Relaxed structures: WMo3N4

One point defect at a time was put into WMo3N4: Mo vacancy (site 1 of 2); Mo vacancy (site 2 of 2). The perfect cell has 32 atoms. Its lattice was held, and the atoms relaxed.

WMo3N4 (P-3m1), relaxed in PBE (VASP):
{"group": "P-3m1", "cell": {"a": 2.859, "c": 11.473}, "sites": [["Mo", "1b", 0, 0, 0.5], ["Mo", "2c", 0, 0, 0.2514], ["N", "2d", "1/3", "2/3", 0.129], ["N", "2d", "1/3", "2/3", 0.3713], ["W", "1a", 0, 0, 0]]}

A neutral Mo vacancy (site 1 of 2) in WMo3N4 (P-3m1), 32-atom cell, relaxed in PBE (VASP):
{"group": "P3m1", "cell": {"a": 5.717, "c": 11.473}, "sites": [["Mo", "1a", 0, 0, 0.4842], ["Mo", "1a", 0, 0, 0.7483], ["Mo", "3d", 0.0012, 0.5006, 0.7488], ["Mo", "3d", 0.0029, 0.5014, 0.4979], ["Mo", "3d", 0.5013, 0.0026, 0.2518], ["N", "1b", "1/3", "2/3", 0.1351], ["N", "1b", "1/3", "2/3", 0.3674], ["N", "1c", "2/3", "1/3", 0.6286], ["N", "1c", "2/3", "1/3", 0.8746], ["N", "3d", 0.1664, 0.3329, 0.8694], ["N", "3d", 0.167, 0.3341, 0.6303], ["N", "3d", 0.3337, 0.1668, 0.3742], ["N", "3d", 0.3355, 0.1677, 0.1248], ["W", "1a", 0, 0, 0.0145], ["W", "3d", 0.0065, 0.5032, 0.0014]]}

A neutral Mo vacancy (site 2 of 2) in WMo3N4 (P-3m1), 32-atom cell, relaxed in PBE (VASP):
{"group": "P-3m1", "cell": {"a": 5.717, "c": 11.473}, "sites": [["Mo", "2c", 0, 0, 0.2599], ["Mo", "3f", 0, 0.5, 0.5], ["Mo", "6i", 0.0052, 0.5026, 0.7466], ["N", "2d", "1/3", "2/3", 0.1309], ["N", "2d", "1/3", "2/3", 0.3739], ["N", "6i", 0.1666, 0.3331, 0.8695], ["N", "6i", 0.1679, 0.3358, 0.628], ["W", "1a", 0, 0, 0], ["W", "3e", 0, 0.5, 0]]}
